Computed properties of CuSeS (Pmn21)

CuSeS was derived from CuS2 (Pnnm) by replacing 50% of the S by Se in an ordered pattern.

Method
PBE: plane-wave DFT (VASP), gave the structure
PET-OMAD-S: machine-learned potential, relaxed for itself

Computing times, on virtual CPUs of a shared server
Method | k-points | One run
PBE (VASP) | 8×7×10 | not given
r2SCAN (GPAW) | 8×7×10 | 4.7 min on 8 CPUs
PET-OMAD-S | n/a | under 1 s on 1 CPU
One run is the wall time to compute the 6-atom cell from scratch, at fixed geometry with those k-points, plus any analysis of its bands, orbitals and charges, which differs between methods.

The density of states is a broadened average over interpolated bands, and can be 20% or more from the value at the Fermi level itself. The formation energy's elemental references include the S8 molecule.

Structure
The crystal is orthorhombic (Pmn21). Its primitive cell in POSCAR format:
CuSeS
1.0
4.9078 0 0
0 0 -6.0522
0 3.7047 0
S Se Cu
2 2 2
Direct
0.3199 0.8911 0.5
0.1801 0.3911 0
0.8183 0.6095 0
0.6817 0.1095 0.5
0.473 0.4994 0.5
0.027 0.9994 0

Stability
At 0 K, PET-OMAD-S finds no imaginary vibration in a supercell of 48 atoms. Its PBE energy of mixing from CuS2 and CuSe2 in the Pnnm structure is +17 meV/atom.

Properties
Method | Formation energy (eV/atom) | Volume per atom (Å³) | Bulk modulus (GPa) | Density of states within 0.4 eV of E_F (states/eV per atom)
PBE | −0.081 | 18.34 | n/a | 0.47
PET-OMAD-S | −0.138 | 17.27 | 84 | n/a

It has no band gap in PBE, and the states at the Fermi level are mainly Cu d, Se p and S p.